Relaxed structures: PbS

In PbS, one Pb atom in 16 was replaced by Ag or Au. All runs used one cell of 32 atoms, in which the atoms and the lattice relaxed.

Ag substituting for Pb in PbS (Fm-3m), 1 in 16, relaxed in r2SCAN+rVV10 (our DFT code):
{"group": "Im-3m", "cell": {"a": 11.787}, "sites": [["Ag", "2a", 0, 0, 0], ["Pb", "6b", 0, 0, 0.5], ["Pb", "24h", 0, 0.2476, 0.2476], ["S", "8c", 0.25, 0.25, 0.25], ["S", "12d", 0, 0.25, 0.5], ["S", "12e", 0, 0, 0.2445]]}

Ag substituting for Pb in PbS (Fm-3m), 1 in 16, relaxed in rVV10 (our DFT code):
{"group": "Im-3m", "cell": {"a": 11.97}, "sites": [["Ag", "2a", 0, 0, 0], ["Pb", "6b", 0, 0, 0.5], ["Pb", "24h", 0, 0.2477, 0.2477], ["S", "8c", 0.25, 0.25, 0.25], ["S", "12d", 0, 0.25, 0.5], ["S", "12e", 0, 0, 0.2446]]}

Ag substituting for Pb in PbS (Fm-3m), 1 in 16, relaxed in LDA (SIESTA):
{"group": "Im-3m", "cell": {"a": 11.665}, "sites": [["Ag", "2a", 0, 0, 0], ["Pb", "6b", 0, 0, 0.5], ["Pb", "24h", 0, 0.2478, 0.2478], ["S", "8c", 0.25, 0.25, 0.25], ["S", "12d", 0, 0.25, 0.5], ["S", "12e", 0, 0, 0.2407]]}

Au substituting for Pb in PbS (Fm-3m), 1 in 16, relaxed in r2SCAN+rVV10 (our DFT code):
{"group": "Fmm2", "cell": {"a": 11.821, "b": 16.757, "c": 16.864}, "sites": [["Au", "4a", 0, 0, 0.085], ["Pb", "4a", 0, 0, 0.2614], ["Pb", "4a", 0, 0, 0.5033], ["Pb", "4a", 0, 0, 0.7531], ["Pb", "8c", 0, 0.2467, 0.754], ["Pb", "8c", 0, 0.25, 0.4953], ["Pb", "16e", 0.2451, 0.1212, 0.8787], ["Pb", "16e", 0.249, 0.1251, 0.1247], ["S", "8b", 0.25, 0.25, 0.2467], ["S", "8b", 0.25, 0.25, 0.4991], ["S", "8c", 0, 0.1237, 0.3729], ["S", "8c", 0, 0.1258, 0.6237], ["S", "8c", 0, 0.1274, 0.871], ["S", "8c", 0, 0.135, 0.1153], ["S", "8d", 0.2486, 0, 0.4971], ["S", "8d", 0.2498, 0, 0.7499]]}

Au substituting for Pb in PbS (Fm-3m), 1 in 16, relaxed in rVV10 (our DFT code):
{"group": "Fmm2", "cell": {"a": 12.006, "b": 17.012, "c": 17.123}, "sites": [["Au", "4a", 0, 0, 0.0838], ["Pb", "4a", 0, 0, 0.2615], ["Pb", "4a", 0, 0, 0.5034], ["Pb", "4a", 0, 0, 0.7533], ["Pb", "8c", 0, 0.2469, 0.7541], ["Pb", "8c", 0, 0.2499, 0.9953], ["Pb", "16e", 0.245, 0.1212, 0.8789], ["Pb", "16e", 0.2494, 0.1252, 0.125], ["S", "8b", 0.25, 0.25, 0.2471], ["S", "8b", 0.25, 0.25, 0.4987], ["S", "8c", 0, 0.1241, 0.3729], ["S", "8c", 0, 0.1259, 0.6234], ["S", "8c", 0, 0.1274, 0.8708], ["S", "8c", 0, 0.135, 0.1154], ["S", "8d", 0.248, 0, 0.4974], ["S", "8d", 0.2498, 0, 0.7493]]}

Au substituting for Pb in PbS (Fm-3m), 1 in 16, relaxed in LDA (SIESTA):
{"group": "Fmm2", "cell": {"a": 11.669, "b": 16.597, "c": 16.605}, "sites": [["Au", "4a", 0, 0, 0.0678], ["Pb", "4a", 0, 0, 0.253], ["Pb", "4a", 0, 0, 0.5018], ["Pb", "4a", 0, 0, 0.7532], ["Pb", "8c", 0, 0.2467, 0.7543], ["Pb", "8c", 0, 0.2499, 0.4972], ["Pb", "16e", 0.2467, 0.1223, 0.878], ["Pb", "16e", 0.2484, 0.1246, 0.1248], ["S", "8b", 0.25, 0.25, 0.2498], ["S", "8b", 0.25, 0.25, 0.4995], ["S", "8c", 0, 0.1233, 0.3733], ["S", "8c", 0, 0.1251, 0.6243], ["S", "8c", 0, 0.1267, 0.8727], ["S", "8c", 0, 0.1329, 0.1193], ["S", "8d", 0.2446, 0, 0.9998], ["S", "8d", 0.25, 0, 0.7495]]}
